Computed properties of BePb4SSe4 (I4/m)

This crystal was built from MgPb4SSe4 (I4/m; itself made from PbSe by substitution) by replacing Mg by Be.

We optimised the atoms and lattice with plane-wave r2SCAN in VASP, keeping the symmetry. We then ran the hybrid HSE06 (VASP) on the result. For comparison we relaxed it with PBEsol (VASP).

Computing times, on virtual CPUs of a shared Intel Xeon server
Method | k-points | One run
r2SCAN (VASP) | 5×5×5 | not given
r2SCAN (GPAW) | 5×5×5 | 8.3 min on 2 CPUs
PBEsol (VASP) | 5×5×5 | not given
rSCAN (VASP) | 5×5×5 | not given
HSE06 (VASP) | 3×3×3 | not given
One run is the wall time to compute the 10-atom cell from scratch, at fixed geometry with those k-points, plus any analysis of its bands, orbitals and charges, which differs between methods.

A machine-learned potential finds that this structure, once disturbed, distorts and gains at least 96 meV per atom. Spin-orbit coupling is left out of the properties listed below, though the crystal holds Pb. The formation energy's elemental references include the S8 molecule.

The crystal is tetragonal (I4/m). Its primitive cell in POSCAR format:
BePb4SSe4
1.0
-4.636 4.636 -3.056
4.636 -4.636 -3.056
-4.636 -4.636 3.056
Be S Se Pb
1 1 4 4
Direct
0.5 0.5 0
0 0 0
0.2533 0.4083 0.6615
0.7467 0.5917 0.3385
0.4083 0.7467 0.155
0.5917 0.2533 0.845
0.9048 0.2911 0.1959
0.0952 0.7089 0.8041
0.7089 0.9048 0.6137
0.2911 0.0952 0.3863

Be has 4 Se at 2.44 Å; Pb has 1 S at 2.84 and 5 Se at 2.92 to 3.41 Å.

At 0 K, the machine-learned potential PET-MAD-S 1.6 finds it unstable, with imaginary vibration at the zone centre (down to 283i cm⁻¹).

Band gap (eV): r2SCAN gives 0.99, HSE06 gives 1.20, PBEsol gives 0.55
Formation energy (eV/atom): r2SCAN gives −0.545, PBEsol gives −0.432
Volume per atom (Å³): r2SCAN gives 26.27, PBEsol gives 25.21
Harmonic-mean electron mass (m_e): r2SCAN gives 0.233, PBEsol gives 0.201
Harmonic-mean hole mass (m_e): r2SCAN gives 0.31, PBEsol gives 0.29

In r2SCAN the gap is indirect.